Relaxed structures: TiNbSi2As2

In TiNbSi2As2, one Ti atom in 4 was replaced by V, Mn or Mo. All runs used one cell of 24 atoms, in which the atoms and the lattice relaxed.

TiNbSi2As2 (P4mm), relaxed in HSE12s (our DFT code):
{"group": "P4mm", "cell": {"a": 3.459, "c": 7.823}, "sites": [["As", "1a", 0, 0, 0.6531], ["As", "1b", 0.5, 0.5, 0.8746], ["Nb", "1b", 0.5, 0.5, 0.5149], ["Si", "2c", 0, 0.5, 0.2547], ["Ti", "1a", 0, 0, 0.9989]]}

V substituting for Ti in TiNbSi2As2 (P4mm), 1 in 4, relaxed in r2SCAN (our DFT code):
{"group": "I4mm", "cell": {"a": 6.946, "c": 15.668}, "sites": [["As", "2a", 0, 0, 0.1726], ["As", "2a", 0, 0, 0.6741], ["As", "4b", 0, 0.5, 0.1746], ["As", "8c", 0.2462, 0.2462, 0.0611], ["Nb", "8c", 0.2499, 0.2499, 0.7431], ["Si", "8d", 0, 0.2493, 0.8743], ["Si", "8d", 0, 0.2499, 0.3727], ["Ti", "2a", 0, 0, 0.4999], ["Ti", "4b", 0, 0.5, 0.0002], ["V", "2a", 0, 0, 0.9975]]}

V substituting for Ti in TiNbSi2As2 (P4mm), 1 in 4, relaxed in PBEsol (Quantum ESPRESSO):
{"group": "I4mm", "cell": {"a": 6.896, "c": 15.566}, "sites": [["As", "2a", 0, 0, 0.1721], ["As", "2a", 0, 0, 0.6733], ["As", "4b", 0, 0.5, 0.1739], ["As", "8c", 0.2466, 0.2466, 0.0614], ["Nb", "8c", 0.2498, 0.2498, 0.7432], ["Si", "8d", 0, 0.2493, 0.8744], ["Si", "8d", 0, 0.25, 0.373], ["Ti", "2a", 0, 0, 0.4997], ["Ti", "4b", 0, 0.5, 0], ["V", "2a", 0, 0, 0.9976]]}

V substituting for Ti in TiNbSi2As2 (P4mm), 1 in 4, relaxed in HSE06 (our DFT code):
{"group": "I4mm", "cell": {"a": 6.911, "c": 15.555}, "sites": [["As", "2a", 0, 0, 0.172], ["As", "2a", 0, 0, 0.6734], ["As", "4b", 0, 0.5, 0.174], ["As", "8c", 0.2458, 0.2458, 0.0616], ["Nb", "8c", 0.2499, 0.2499, 0.7428], ["Si", "8d", 0, 0.2493, 0.8746], ["Si", "8d", 0, 0.2498, 0.3727], ["Ti", "2a", 0, 0, 0.5], ["Ti", "4b", 0, 0.5, 0.0002], ["V", "2a", 0, 0, 0.9979]]}

V substituting for Ti in TiNbSi2As2 (P4mm), 1 in 4, relaxed in HSE12s (our DFT code):
{"group": "I4mm", "cell": {"a": 6.901, "c": 15.533}, "sites": [["As", "2a", 0, 0, 0.1721], ["As", "2a", 0, 0, 0.6734], ["As", "4b", 0, 0.5, 0.174], ["As", "8c", 0.2455, 0.2455, 0.0614], ["Nb", "8c", 0.2499, 0.2499, 0.7428], ["Si", "8d", 0, 0.2493, 0.8747], ["Si", "8d", 0, 0.2498, 0.3727], ["Ti", "2a", 0, 0, 0.5], ["Ti", "4b", 0, 0.5, 0.0002], ["V", "2a", 0, 0, 0.9978]]}

Mn substituting for Ti in TiNbSi2As2 (P4mm), 1 in 4, spin-polarized, relaxed in r2SCAN (our DFT code):
{"group": "I4mm", "cell": {"a": 6.952, "c": 15.703}, "sites": [["As", "2a", 0, 0, 0.178], ["As", "2a", 0, 0, 0.6719], ["As", "4b", 0, 0.5, 0.1752], ["As", "8c", 0.2462, 0.2462, 0.0614], ["Mn", "2a", 0, 0, 0.9923], ["Nb", "8c", 0.2496, 0.2496, 0.7434], ["Si", "8d", 0, 0.2498, 0.3732], ["Si", "8d", 0, 0.2506, 0.8734], ["Ti", "2a", 0, 0, 0.4994], ["Ti", "4b", 0, 0.5, 0.0005]]}

Mn substituting for Ti in TiNbSi2As2 (P4mm), 1 in 4, spin-polarized, relaxed in PBEsol (Quantum ESPRESSO):
{"group": "I4mm", "cell": {"a": 6.885, "c": 15.538}, "sites": [["As", "2a", 0, 0, 0.1754], ["As", "2a", 0, 0, 0.6712], ["As", "4b", 0, 0.5, 0.1745], ["As", "8c", 0.2443, 0.2443, 0.0611], ["Mn", "2a", 0, 0, 0.9916], ["Nb", "8c", 0.2493, 0.2493, 0.7437], ["Si", "8d", 0, 0.2495, 0.8749], ["Si", "8d", 0, 0.2501, 0.3733], ["Ti", "2a", 0, 0, 0.499], ["Ti", "4b", 0, 0.5, 0.0001]]}

Mn substituting for Ti in TiNbSi2As2 (P4mm), 1 in 4, spin-polarized, relaxed in HSE06 (our DFT code) (doubtful):
{"group": "I4mm", "cell": {"a": 6.934, "c": 15.668}, "sites": [["As", "2a", 0, 0, 0.1782], ["As", "2a", 0, 0, 0.6715], ["As", "4b", 0, 0.5, 0.1742], ["As", "8c", 0.2491, 0.2491, 0.5632], ["Mn", "2a", 0, 0, 0.997], ["Nb", "8c", 0.2496, 0.2496, 0.7428], ["Si", "8d", 0, 0.2494, 0.373], ["Si", "8d", 0, 0.2519, 0.8716], ["Ti", "2a", 0, 0, 0.4996], ["Ti", "4b", 0, 0.5, 0.0006]]}

Mn substituting for Ti in TiNbSi2As2 (P4mm), 1 in 4, spin-polarized, relaxed in HSE12s (our DFT code) (doubtful):
{"group": "I4mm", "cell": {"a": 6.938, "c": 15.694}, "sites": [["As", "2a", 0, 0, 0.1799], ["As", "2a", 0, 0, 0.6716], ["As", "4b", 0, 0.5, 0.1744], ["As", "8c", 0.2463, 0.2463, 0.5633], ["Mn", "2a", 0, 0, 0], ["Nb", "8c", 0.2496, 0.2496, 0.7427], ["Si", "8d", 0, 0.2493, 0.3728], ["Si", "8d", 0, 0.2524, 0.8706], ["Ti", "2a", 0, 0, 0.4995], ["Ti", "4b", 0, 0.5, 0.0006]]}

Mo substituting for Ti in TiNbSi2As2 (P4mm), 1 in 4, relaxed in r2SCAN (our DFT code):
{"group": "I4mm", "cell": {"a": 6.958, "c": 15.702}, "sites": [["As", "2a", 0, 0, 0.1741], ["As", "2a", 0, 0, 0.6749], ["As", "4b", 0, 0.5, 0.1752], ["As", "8c", 0.2494, 0.2494, 0.062], ["Mo", "2a", 0, 0, 0.9972], ["Nb", "8c", 0.2497, 0.2497, 0.7433], ["Si", "8d", 0, 0.2494, 0.3726], ["Si", "8d", 0, 0.2514, 0.8731], ["Ti", "2a", 0, 0, 0.4986], ["Ti", "4b", 0, 0.5, 0.4996]]}

Mo substituting for Ti in TiNbSi2As2 (P4mm), 1 in 4, relaxed in PBEsol (Quantum ESPRESSO):
{"group": "I4mm", "cell": {"a": 6.905, "c": 15.61}, "sites": [["As", "2a", 0, 0, 0.1739], ["As", "2a", 0, 0, 0.6737], ["As", "4b", 0, 0.5, 0.1742], ["As", "8c", 0.2496, 0.2496, 0.0626], ["Mo", "2a", 0, 0, 0.9969], ["Nb", "8c", 0.2498, 0.2498, 0.7435], ["Si", "8d", 0, 0.2494, 0.3729], ["Si", "8d", 0, 0.2515, 0.873], ["Ti", "2a", 0, 0, 0.4986], ["Ti", "4b", 0, 0.5, 0.4994]]}

Mo substituting for Ti in TiNbSi2As2 (P4mm), 1 in 4, relaxed in HSE06 (our DFT code):
{"group": "I4mm", "cell": {"a": 6.923, "c": 15.587}, "sites": [["As", "2a", 0, 0, 0.1731], ["As", "2a", 0, 0, 0.6738], ["As", "4b", 0, 0.5, 0.1741], ["As", "8c", 0.2493, 0.2493, 0.063], ["Mo", "2a", 0, 0, 0.9979], ["Nb", "8c", 0.2497, 0.2497, 0.7429], ["Si", "8d", 0, 0.2493, 0.3727], ["Si", "8d", 0, 0.2515, 0.8733], ["Ti", "2a", 0, 0, 0.4988], ["Ti", "4b", 0, 0.5, 0.4996]]}

Mo substituting for Ti in TiNbSi2As2 (P4mm), 1 in 4, relaxed in HSE12s (our DFT code):
{"group": "I4mm", "cell": {"a": 6.913, "c": 15.565}, "sites": [["As", "2a", 0, 0, 0.1731], ["As", "2a", 0, 0, 0.6739], ["As", "4b", 0, 0.5, 0.1742], ["As", "8c", 0.2492, 0.2492, 0.0629], ["Mo", "2a", 0, 0, 0.998], ["Nb", "8c", 0.2497, 0.2497, 0.7429], ["Si", "8d", 0, 0.2493, 0.3727], ["Si", "8d", 0, 0.2514, 0.8733], ["Ti", "2a", 0, 0, 0.4988], ["Ti", "4b", 0, 0.5, 0.4996]]}
